Crystal record: KNaWCl6 (F-43m)

The starting structure is that of K2MoCl6 (Fm-3m), with Mo replaced by W and half of the K replaced by Na in one ordered arrangement.

Method
Structure relaxed by PBEsol in the program VASP. Relaxed separately: the machine-learned potential SevenNet-0.

Computing times, on virtual CPUs of a shared server
Method | k-points | One run
PBEsol (VASP) | 6×6×6 | 3.2 min on 1 CPU
r2SCAN (VASP) | 6×6×6 | 3.4 min on 4 CPUs
SevenNet-0 | n/a | under 1 s on 1 CPU
One run is the wall time to compute the 9-atom cell from scratch, at fixed geometry with those k-points, plus any analysis of its bands, orbitals and charges, which differs between methods.

A machine-learned potential finds that this structure, once disturbed, distorts and gains at least 29 meV per atom. The density of states is a broadened average over interpolated bands, and can be 20% or more from the value at the Fermi level itself.

Structure
data_KNaWCl6
_symmetry_space_group_name_H-M 'F-43m'
_symmetry_Int_Tables_number 216
_cell_length_a 9.586
_cell_length_b 9.586
_cell_length_c 9.586
_cell_angle_alpha 90
_cell_angle_beta 90
_cell_angle_gamma 90
loop_
_atom_site_label
_atom_site_fract_x
_atom_site_fract_y
_atom_site_fract_z
Na1 0.25 0.25 0.25
Cl1 0 0 0.2454
K1 0.25 0.25 0.75
W1 0 0 0

Stability
At 0 K, SevenNet-0 finds it unstable, with imaginary vibration at the zone centre (down to 70i cm⁻¹).

Properties
Formation energy (eV/atom): PBEsol gives −1.273, SevenNet-0 gives −1.385
Volume per atom (Å³): PBEsol gives 24.47, SevenNet-0 gives 27.13
Density of states at E_F (states/eV per atom): PBEsol gives 1.00

It has no band gap in PBEsol, and the states at the Fermi level are mainly W d.